Triclinic Al2PO5 from first principles

Al2PO5 was built from In2PO5 (P-1) by replacing In by Al.

r2SCAN: meta-GGA DFT (VASP), gave the structure
HSE06@PBE: hybrid DFT (GPAW), at the r2SCAN geometry
PBEsol: plane-wave DFT (VASP), relaxed for itself
SevenNet-l3i5+D3(BJ): machine-learned potential, relaxed for itself

Computing times, on virtual CPUs of a shared server
Method | k-points | One run
r2SCAN (VASP) | 5×4×4 | not given
r2SCAN (GPAW) | 5×4×4 | 7.1 min on 8 CPUs
PBEsol (VASP) | 5×4×4 | not given
r2SCAN+rVV10 (VASP) | 5×4×4 | not given
HSE06@PBE (GPAW) | 3×2×2 | 2.5 min on 2 CPUs
SevenNet-l3i5+D3(BJ) | n/a | 1.8 s on 1 CPU
One run is the wall time to compute the 16-atom cell from scratch, at fixed geometry with those k-points, plus any analysis of its bands, orbitals and charges, which differs between methods.

The HSE06@PBE k-mesh misses a band edge, which was reached by a step of 0.08 eV along the r2SCAN bands. The formation energy's elemental references include orthorhombic P.

Triclinic, P-1 (No. 2), with a = 4.700 Å, b = 5.920 Å, c = 6.357 Å, α = 108.9°, β = 106.9°, γ = 97.1°
O 2i (0.429, 0.205, 0.611), 2i (0.092, 0.722, 0.530), 2i (0.276, 0.336, 0.262), 2i (0.030, 0.917, 0.214), 2i (0.758, 0.463, 0.042)
P 2i (0.163, 0.187, 0.396)
Al 2i (0.579, 0.779, 0.007), 2i (0.156, 0.630, 0.245)

P has 4 O at 1.51 to 1.56 Å.

At 0 K, SevenNet-l3i5+D3(BJ) finds no imaginary vibration in a supercell of 32 atoms.

Property | Method and value
Band gap (eV) | r2SCAN gives 4.20, HSE06@PBE gives 4.79, PBEsol gives 3.50
Formation energy (eV/atom) | r2SCAN gives −2.767, PBEsol gives −2.594, SevenNet-l3i5+D3(BJ) gives −2.534
Volume per atom (Å³) | r2SCAN gives 9.72, PBEsol gives 9.77, SevenNet-l3i5+D3(BJ) gives 9.90
Bulk modulus (GPa) | SevenNet-l3i5+D3(BJ) gives 110
Harmonic-mean electron mass (m_e) | r2SCAN gives 1.461

In r2SCAN the gap is indirect; the valence edge is mainly O p, Al p and Al s.